Relaxed structures: Cs3TiF7

In Cs3TiF7, every Cs atom was replaced by K or Rb. Each began in the structure of Cs3TiF7, and the atoms and the lattice relaxed within its symmetry.

Cs3TiF7 (P4/mbm), relaxed in PBE (VASP):
{"group": "P4/mbm", "cell": {"a": 8.645, "c": 6.367}, "sites": [["Cs", "2a", 0, 0, 0], ["Cs", "4h", 0.1941, 0.6941, 0.5], ["F", "2b", 0, 0, 0.5], ["F", "4g", 0.1549, 0.6549, 0], ["F", "8k", 0.1082, 0.3918, 0.213], ["Ti", "2d", 0, 0.5, 0]]}

Rb3TiF7 (P4/mbm), relaxed in PBE (VASP):
{"group": "P4/mbm", "cell": {"a": 8.3, "c": 6.041}, "sites": [["F", "2b", 0, 0, 0.5], ["F", "4g", 0.1611, 0.6611, 0], ["F", "8k", 0.1119, 0.3881, 0.2251], ["Rb", "2a", 0, 0, 0], ["Rb", "4h", 0.1932, 0.6932, 0.5], ["Ti", "2d", 0, 0.5, 0]]}

Rb3TiF7 (P4/mbm), held on the lattice of Cs3TiF7, relaxed in PBE (VASP):
{"group": "P4/mbm", "cell": {"a": 8.644, "c": 6.367}, "sites": [["F", "2b", 0, 0, 0.5], ["F", "4g", 0.1552, 0.6552, 0], ["F", "8k", 0.1081, 0.3919, 0.2148], ["Rb", "2a", 0, 0, 0], ["Rb", "4h", 0.2006, 0.7006, 0.5], ["Ti", "2d", 0, 0.5, 0]]}
